Monoclinic HfPtSSe3 from first principles

HfPtSSe3 was derived from SnPtSSe3 (Pm; itself made from PtSe2 by substitution) by replacing Sn by Hf.

How was it computed?
The geometry is from rev-vdW-DF2 (VASP, 450 eV cutoff) under symmetry constraints. Single-point runs followed with G0W0@PBE (VASP), r2SCAN+rVV10 (VASP) and the hybrid HSE06@PBE (GPAW).

Computing times, on virtual CPUs of a shared server
Method | k-points | One run
rev-vdW-DF2 (VASP) | 4×7×3 | not given
r2SCAN+rVV10 (VASP) | 4×7×3 | not given
HSE06@PBE (GPAW) | 2×4×1 | 1.9 min on 2 CPUs
G0W0@PBE (VASP) | 2×3×1 | not given
One run is the wall time to compute the 12-atom cell from scratch, at fixed geometry with those k-points, plus any analysis of its bands, orbitals and charges, which differs between methods.

The G0W0@PBE k-mesh misses a band edge, which was reached by a step of 0.15 eV along the rev-vdW-DF2 bands. Spin-orbit coupling is left out of the properties listed below, though the crystal holds Pt. The formation energy's elemental references include the S8 molecule.

What does the calculation predict?
Property | Method and value
Band gap (eV) | rev-vdW-DF2 gives 0.20, G0W0@PBE gives 0.87, r2SCAN+rVV10 gives 0.36, HSE06@PBE gives 0.65
Formation energy (eV/atom) | rev-vdW-DF2 gives −0.867
Volume per atom (Å³) | rev-vdW-DF2 gives 22.22

Local-orbital LDA in the program SIESTA disagrees on the volume per atom, giving 20.58 Å³.

Where are the atoms?
The crystal is monoclinic (Pm). Its primitive cell in extended XYZ format, in Å:
12
Lattice="6.064 0 0.1831 0 3.6993 0 0.3344 0 11.8961" pbc="T T T"
S 1.99 0 1.57
S 5.275 1.85 7.792
Se 1.346 1.85 4.637
Se 1.273 1.85 10.122
Se 2.405 0 7.419
Se 4.254 0 4.441
Se 4.879 1.85 1.552
Se 4.171 0 10.659
Hf 0.532 0 11.839
Hf 6.034 0 6.285
Pt 2.776 1.85 0.102
Pt 3.455 1.85 6.058